Relaxed structures: PdAl2

Biaxial strain was applied to PdAl2 in the (001) plane. Positive strain is tensile. The atoms and the rest of the lattice relaxed, so that the only stress is the imposed one.

PdAl2 (Fm-3m), relaxed in optB88-vdW (SIESTA):
{"group": "Fm-3m", "cell": {"a": 6.004}, "sites": [["Al", "8c", 0.25, 0.25, 0.25], ["Pd", "4a", 0, 0, 0]]}

PdAl2 (Fm-3m), +1.2% biaxial strain in the (001) plane, relaxed in r2SCAN (our DFT code):
{"group": "I4/mmm", "cell": {"a": 4.224, "c": 5.825}, "sites": [["Al", "4d", 0, 0.5, 0.25], ["Pd", "2a", 0, 0, 0]]}

PdAl2 (Fm-3m), +1.2% biaxial strain in the (001) plane, relaxed in PBEsol (our DFT code):
{"group": "I4/mmm", "cell": {"a": 4.213, "c": 5.808}, "sites": [["Al", "4d", 0, 0.5, 0.25], ["Pd", "2a", 0, 0, 0]]}

PdAl2 (Fm-3m), +1.2% biaxial strain in the (001) plane, relaxed in optPBE-vdW (VASP):
{"group": "I4/mmm", "cell": {"a": 4.263, "c": 5.875}, "sites": [["Al", "4d", 0, 0.5, 0.25], ["Pd", "2a", 0, 0, 0]]}

PdAl2 (Fm-3m), +1.2% biaxial strain in the (001) plane, relaxed in LAK (VASP):
{"group": "I4/mmm", "cell": {"a": 4.261, "c": 5.872}, "sites": [["Al", "4d", 0, 0.5, 0.25], ["Pd", "2a", 0, 0, 0]]}

PdAl2 (Fm-3m), +1.2% biaxial strain in the (001) plane, relaxed in HSE06 (our DFT code):
{"group": "I4/mmm", "cell": {"a": 4.224, "c": 5.824}, "sites": [["Al", "4d", 0, 0.5, 0.25], ["Pd", "2a", 0, 0, 0]]}

PdAl2 (Fm-3m), +1.2% biaxial strain in the (001) plane, relaxed in optB88-vdW (SIESTA):
{"group": "I4/mmm", "cell": {"a": 4.296, "c": 5.921}, "sites": [["Al", "4d", 0, 0.5, 0.25], ["Pd", "2a", 0, 0, 0]]}

PdAl2 (Fm-3m), +2.4% biaxial strain in the (001) plane, relaxed in r2SCAN (our DFT code):
{"group": "I4/mmm", "cell": {"a": 4.274, "c": 5.746}, "sites": [["Al", "4d", 0, 0.5, 0.25], ["Pd", "2a", 0, 0, 0]]}

PdAl2 (Fm-3m), +2.4% biaxial strain in the (001) plane, relaxed in PBEsol (our DFT code):
{"group": "I4/mmm", "cell": {"a": 4.263, "c": 5.731}, "sites": [["Al", "4d", 0, 0.5, 0.25], ["Pd", "2a", 0, 0, 0]]}

PdAl2 (Fm-3m), +2.4% biaxial strain in the (001) plane, relaxed in optPBE-vdW (VASP):
{"group": "I4/mmm", "cell": {"a": 4.314, "c": 5.795}, "sites": [["Al", "4d", 0, 0.5, 0.25], ["Pd", "2a", 0, 0, 0]]}

PdAl2 (Fm-3m), +2.4% biaxial strain in the (001) plane, relaxed in LAK (VASP):
{"group": "I4/mmm", "cell": {"a": 4.311, "c": 5.787}, "sites": [["Al", "4d", 0, 0.5, 0.25], ["Pd", "2a", 0, 0, 0]]}

PdAl2 (Fm-3m), +2.4% biaxial strain in the (001) plane, relaxed in HSE06 (our DFT code):
{"group": "I4/mmm", "cell": {"a": 4.274, "c": 5.75}, "sites": [["Al", "4d", 0, 0.5, 0.25], ["Pd", "2a", 0, 0, 0]]}

PdAl2 (Fm-3m), +2.4% biaxial strain in the (001) plane, relaxed in optB88-vdW (SIESTA):
{"group": "I4/mmm", "cell": {"a": 4.347, "c": 5.843}, "sites": [["Al", "4d", 0, 0.5, 0.25], ["Pd", "2a", 0, 0, 0]]}

PdAl2 (Fm-3m), +3.6% biaxial strain in the (001) plane, relaxed in r2SCAN (our DFT code):
{"group": "I4/mmm", "cell": {"a": 4.324, "c": 5.672}, "sites": [["Al", "4d", 0, 0.5, 0.25], ["Pd", "2a", 0, 0, 0]]}

PdAl2 (Fm-3m), +3.6% biaxial strain in the (001) plane, relaxed in PBEsol (our DFT code):
{"group": "I4/mmm", "cell": {"a": 4.313, "c": 5.657}, "sites": [["Al", "4d", 0, 0.5, 0.25], ["Pd", "2a", 0, 0, 0]]}

PdAl2 (Fm-3m), +3.6% biaxial strain in the (001) plane, relaxed in optPBE-vdW (VASP):
{"group": "I4/mmm", "cell": {"a": 4.364, "c": 5.717}, "sites": [["Al", "4d", 0, 0.5, 0.25], ["Pd", "2a", 0, 0, 0]]}

PdAl2 (Fm-3m), +3.6% biaxial strain in the (001) plane, relaxed in LDA (GPAW):
{"group": "I4/mmm", "cell": {"a": 4.28, "c": 5.617}, "sites": [["Al", "4d", 0, 0.5, 0.25], ["Pd", "2a", 0, 0, 0]]}

PdAl2 (Fm-3m), +3.6% biaxial strain in the (001) plane, relaxed in LAK (VASP):
{"group": "I4/mmm", "cell": {"a": 4.362, "c": 5.707}, "sites": [["Al", "4d", 0, 0.5, 0.25], ["Pd", "2a", 0, 0, 0]]}

PdAl2 (Fm-3m), +3.6% biaxial strain in the (001) plane, relaxed in HSE06 (our DFT code):
{"group": "I4/mmm", "cell": {"a": 4.324, "c": 5.68}, "sites": [["Al", "4d", 0, 0.5, 0.25], ["Pd", "2a", 0, 0, 0]]}

PdAl2 (Fm-3m), +3.6% biaxial strain in the (001) plane, relaxed in optB88-vdW (SIESTA):
{"group": "I4/mmm", "cell": {"a": 4.398, "c": 5.774}, "sites": [["Al", "4d", 0, 0.5, 0.25], ["Pd", "2a", 0, 0, 0]]}

PdAl2 (Fm-3m), +3.6% biaxial strain in the (001) plane, other dimensions held, relaxed in r2SCAN (our DFT code):
{"group": "I4/mmm", "cell": {"a": 4.324, "c": 5.902}, "sites": [["Al", "4d", 0, 0.5, 0.25], ["Pd", "2a", 0, 0, 0]]}

PdAl2 (Fm-3m), +3.6% biaxial strain in the (001) plane, other dimensions held, relaxed in PBEsol (our DFT code):
{"group": "I4/mmm", "cell": {"a": 4.313, "c": 5.888}, "sites": [["Al", "4d", 0, 0.5, 0.25], ["Pd", "2a", 0, 0, 0]]}

PdAl2 (Fm-3m), +3.6% biaxial strain in the (001) plane, other dimensions held, relaxed in optPBE-vdW (VASP):
{"group": "I4/mmm", "cell": {"a": 4.364, "c": 5.957}, "sites": [["Al", "4d", 0, 0.5, 0.25], ["Pd", "2a", 0, 0, 0]]}

PdAl2 (Fm-3m), +3.6% biaxial strain in the (001) plane, other dimensions held, relaxed in LAK (VASP):
{"group": "I4/mmm", "cell": {"a": 4.362, "c": 5.954}, "sites": [["Al", "4d", 0, 0.5, 0.25], ["Pd", "2a", 0, 0, 0]]}

PdAl2 (Fm-3m), +3.6% biaxial strain in the (001) plane, other dimensions held, relaxed in HSE06 (our DFT code):
{"group": "I4/mmm", "cell": {"a": 4.324, "c": 5.902}, "sites": [["Al", "4d", 0, 0.5, 0.25], ["Pd", "2a", 0, 0, 0]]}

PdAl2 (Fm-3m), +3.6% biaxial strain in the (001) plane, other dimensions held, relaxed in optB88-vdW (SIESTA):
{"group": "I4/mmm", "cell": {"a": 4.398, "c": 6.004}, "sites": [["Al", "4d", 0, 0.5, 0.25], ["Pd", "2a", 0, 0, 0]]}
